Ag5NiF8 (R-3m)

The starting structure is that of Li5CuF8 (R-3m), with Cu replaced by Ni, and Li replaced by Ag.

VASP relaxed the atoms and the lattice in PBE+U, with PBE PAW potentials (F, Ni_pv, Ag), a 520 eV cutoff, Gaussian smearing of 0.05 eV, U = 6.2 eV on Ni d and 4×4×4 k-points along the computed cell's own vectors. r2SCAN was run once at that geometry, with no U, from the same starting spins. The spins are collinear and spin–orbit coupling is left out, so no moment has an orbital part. An atom's moment is the part within a sphere round it, so the atoms' moments needn't add up to the cell's. In a test, such moments on V to Ni lay typically 0.2 to 0.4 μB from measured ordered moments. In a test, a search of spin orders like the one below ended with antiparallel spins for three in four known antiferromagnets, and with parallel ones for seven in eight ferromagnets.

Computing times, on virtual CPUs of a shared Intel Xeon server
Method | k-points | Work | Runs | Total CPU time
PBE+U (VASP) | 4×4×4 | 1 cell of 14 atoms, relaxed | 14 | 15 h
r2SCAN (VASP) | 4×4×4 | 1 cell of 14 atoms, fixed geometry | 1 | 49 min
A total includes any relaxation, mostly from another method's geometry, and further runs for band edges, spin states, other properties or references, whose cells and meshes can differ.

A machine-learned potential finds that the relaxed structure, once disturbed, distorts and gains about 12 meV per atom or more. In a metal, r2SCAN tends to overstate moments. The PBE+U formation energy is against the pure elements, each relaxed by the same method but with no U on Ni. It includes the fitted corrections of Wang et al. (2021) that the Materials Project uses: −0.462 eV for each F and −2.541 eV for each Ni. In a test on known compounds, such values lay typically 0.05 eV per atom from measured enthalpies, and over 0.18 in one case of ten. It doesn't show whether the crystal is stable against other compounds.

The crystal is trigonal, R-3m (No. 166, hexagonal axes), with a = 6.803 Å, c = 17.279 Å. These and the sites are of the conventional cell, and the computed one has 14 atoms.

Element | Site | Position | Spin moment in PBE+U (μB) | Spin moment in r2SCAN (μB)
F | 18h | 0.1938, 0.3876, 0.0957 | 0.04 | 0.06
F | 6c | 0, 0, 0.2648 | 0.09 | 0.08
Ni | 3b | 0, 0, 1/2 | 1.84 | 1.82
Ag | 6c | 0, 0, 0.1284 | 0.06 | 0.05
Ag | 9e | 0, 1/2, 0 | 0.19 | 0.18

Net spin moment of the 14-atom cell: PBE+U gives 3.00 μB, r2SCAN gives 3.00 μB
Formation energy: PBE+U gives −1.475 eV/atom
Volume: PBE+U gives 16.49 Å³ per atom

In PBE+U the state given has parallel spins, and no gap or one of under 0.1 eV. Its spins started with sizes of 3 μB on Ni. The crystal was first relaxed from a start with parallel spins, and two other patterns of signs were then tried at that geometry. The first state is the one given. The nearest other had antiparallel spins that cancel, and lay 41 meV per atom of Ni above it. An order that wasn't tried may lie lower. The relaxation kept the symmetry of the atoms and their starting spins. Any distortions of under 0.02 Å were then averaged out.